Relaxed structures: Ta2WGe2

Biaxial strain was applied to Ta2WGe2 in the (001) plane. Positive strain is tensile. Indices refer to the conventional cell of the ordered crystal (P4/mbm). The atoms and the rest of the lattice relaxed, so that the only stress is the imposed one.

Ta2WGe2 (P4/mbm), relaxed in LDA (our DFT code):
{"group": "P4/mbm", "cell": {"a": 6.626, "c": 3.533}, "sites": [["Ge", "4h", 0.1369, 0.3631, 0.5], ["Ta", "4g", 0.1637, 0.6637, 0], ["W", "2b", 0, 0, 0.5]]}

Ta2WGe2 (P4/mbm), -3% biaxial strain in the (001) plane, relaxed in r2SCAN (our DFT code):
{"group": "P4/mbm", "cell": {"a": 6.484, "c": 3.72}, "sites": [["Ge", "4h", 0.1359, 0.3641, 0.5], ["Ta", "4g", 0.1657, 0.6657, 0], ["W", "2b", 0, 0, 0.5]]}

Ta2WGe2 (P4/mbm), -3% biaxial strain in the (001) plane, relaxed in PBEsol (VASP):
{"group": "P4/mbm", "cell": {"a": 6.471, "c": 3.698}, "sites": [["Ge", "4h", 0.136, 0.364, 0.5], ["Ta", "4g", 0.1659, 0.6659, 0], ["W", "2b", 0, 0, 0.5]]}

Ta2WGe2 (P4/mbm), -3% biaxial strain in the (001) plane, relaxed in LDA (our DFT code):
{"group": "P4/mbm", "cell": {"a": 6.427, "c": 3.665}, "sites": [["Ge", "4h", 0.1359, 0.3641, 0.5], ["Ta", "4g", 0.1659, 0.6659, 0], ["W", "2b", 0, 0, 0.5]]}

Ta2WGe2 (P4/mbm), -3% biaxial strain in the (001) plane, relaxed in r2SCAN+SOC (our DFT code):
{"group": "P4/mbm", "cell": {"a": 6.485, "c": 3.72}, "sites": [["Ge", "4h", 0.136, 0.364, 0.5], ["Ta", "4g", 0.1654, 0.6654, 0], ["W", "2b", 0, 0, 0.5]]}

Ta2WGe2 (P4/mbm), -1.5% biaxial strain in the (001) plane, relaxed in r2SCAN (our DFT code):
{"group": "P4/mbm", "cell": {"a": 6.585, "c": 3.651}, "sites": [["Ge", "4h", 0.1362, 0.3638, 0.5], ["Ta", "4g", 0.1647, 0.6647, 0], ["W", "2b", 0, 0, 0.5]]}

Ta2WGe2 (P4/mbm), -1.5% biaxial strain in the (001) plane, relaxed in PBEsol (VASP):
{"group": "P4/mbm", "cell": {"a": 6.571, "c": 3.628}, "sites": [["Ge", "4h", 0.1364, 0.3636, 0.5], ["Ta", "4g", 0.1648, 0.6648, 0], ["W", "2b", 0, 0, 0.5]]}

Ta2WGe2 (P4/mbm), -1.5% biaxial strain in the (001) plane, relaxed in LDA (our DFT code):
{"group": "P4/mbm", "cell": {"a": 6.527, "c": 3.595}, "sites": [["Ge", "4h", 0.1363, 0.3637, 0.5], ["Ta", "4g", 0.1648, 0.6648, 0], ["W", "2b", 0, 0, 0.5]]}

Ta2WGe2 (P4/mbm), -1.5% biaxial strain in the (001) plane, relaxed in r2SCAN+SOC (our DFT code):
{"group": "P4/mbm", "cell": {"a": 6.585, "c": 3.65}, "sites": [["Ge", "4h", 0.1364, 0.3636, 0.5], ["Ta", "4g", 0.1644, 0.6644, 0], ["W", "2b", 0, 0, 0.5]]}

Ta2WGe2 (P4/mbm), +1.5% biaxial strain in the (001) plane, relaxed in r2SCAN (our DFT code):
{"group": "P4/mbm", "cell": {"a": 6.785, "c": 3.535}, "sites": [["Ge", "4h", 0.1374, 0.3626, 0.5], ["Ta", "4g", 0.1624, 0.6624, 0], ["W", "2b", 0, 0, 0.5]]}

Ta2WGe2 (P4/mbm), +1.5% biaxial strain in the (001) plane, relaxed in PBEsol (VASP):
{"group": "P4/mbm", "cell": {"a": 6.771, "c": 3.505}, "sites": [["Ge", "4h", 0.1377, 0.3623, 0.5], ["Ta", "4g", 0.1622, 0.6622, 0], ["W", "2b", 0, 0, 0.5]]}

Ta2WGe2 (P4/mbm), +1.5% biaxial strain in the (001) plane, relaxed in LDA (our DFT code):
{"group": "P4/mbm", "cell": {"a": 6.726, "c": 3.472}, "sites": [["Ge", "4h", 0.1377, 0.3623, 0.5], ["Ta", "4g", 0.1622, 0.6622, 0], ["W", "2b", 0, 0, 0.5]]}

Ta2WGe2 (P4/mbm), +1.5% biaxial strain in the (001) plane, relaxed in r2SCAN+SOC (our DFT code):
{"group": "P4/mbm", "cell": {"a": 6.786, "c": 3.531}, "sites": [["Ge", "4h", 0.1376, 0.3624, 0.5], ["Ta", "4g", 0.1621, 0.6621, 0], ["W", "2b", 0, 0, 0.5]]}

Ta2WGe2 (P4/mbm), +3% biaxial strain in the (001) plane, relaxed in r2SCAN (our DFT code):
{"group": "P4/mbm", "cell": {"a": 6.885, "c": 3.477}, "sites": [["Ge", "4h", 0.1382, 0.3618, 0.5], ["Ta", "4g", 0.161, 0.661, 0], ["W", "2b", 0, 0, 0.5]]}

Ta2WGe2 (P4/mbm), +3% biaxial strain in the (001) plane, relaxed in PBEsol (VASP):
{"group": "P4/mbm", "cell": {"a": 6.871, "c": 3.442}, "sites": [["Ge", "4h", 0.1386, 0.3614, 0.5], ["Ta", "4g", 0.1606, 0.6606, 0], ["W", "2b", 0, 0, 0.5]]}

Ta2WGe2 (P4/mbm), +3% biaxial strain in the (001) plane, relaxed in LDA (our DFT code):
{"group": "P4/mbm", "cell": {"a": 6.825, "c": 3.41}, "sites": [["Ge", "4h", 0.1389, 0.3611, 0.5], ["Ta", "4g", 0.1604, 0.6604, 0], ["W", "2b", 0, 0, 0.5]]}

Ta2WGe2 (P4/mbm), +3% biaxial strain in the (001) plane, relaxed in r2SCAN+SOC (our DFT code):
{"group": "P4/mbm", "cell": {"a": 6.886, "c": 3.472}, "sites": [["Ge", "4h", 0.1384, 0.3616, 0.5], ["Ta", "4g", 0.1607, 0.6607, 0], ["W", "2b", 0, 0, 0.5]]}

Ta2WGe2 (P4/mbm), +3% biaxial strain in the (001) plane, other dimensions held, relaxed in r2SCAN (our DFT code):
{"group": "P4/mbm", "cell": {"a": 6.885, "c": 3.591}, "sites": [["Ge", "4h", 0.1391, 0.3609, 0.5], ["Ta", "4g", 0.1604, 0.6604, 0], ["W", "2b", 0, 0, 0.5]]}

Ta2WGe2 (P4/mbm), +3% biaxial strain in the (001) plane, other dimensions held, relaxed in PBEsol (VASP):
{"group": "P4/mbm", "cell": {"a": 6.871, "c": 3.566}, "sites": [["Ge", "4h", 0.1393, 0.3607, 0.5], ["Ta", "4g", 0.1604, 0.6604, 0], ["W", "2b", 0, 0, 0.5]]}

Ta2WGe2 (P4/mbm), +3% biaxial strain in the (001) plane, other dimensions held, relaxed in LDA (our DFT code):
{"group": "P4/mbm", "cell": {"a": 6.825, "c": 3.533}, "sites": [["Ge", "4h", 0.1395, 0.3605, 0.5], ["Ta", "4g", 0.1603, 0.6603, 0], ["W", "2b", 0, 0, 0.5]]}

Ta2WGe2 (P4/mbm), +3% biaxial strain in the (001) plane, other dimensions held, relaxed in r2SCAN+SOC (our DFT code):
{"group": "P4/mbm", "cell": {"a": 6.886, "c": 3.588}, "sites": [["Ge", "4h", 0.1394, 0.3606, 0.5], ["Ta", "4g", 0.16, 0.66, 0], ["W", "2b", 0, 0, 0.5]]}
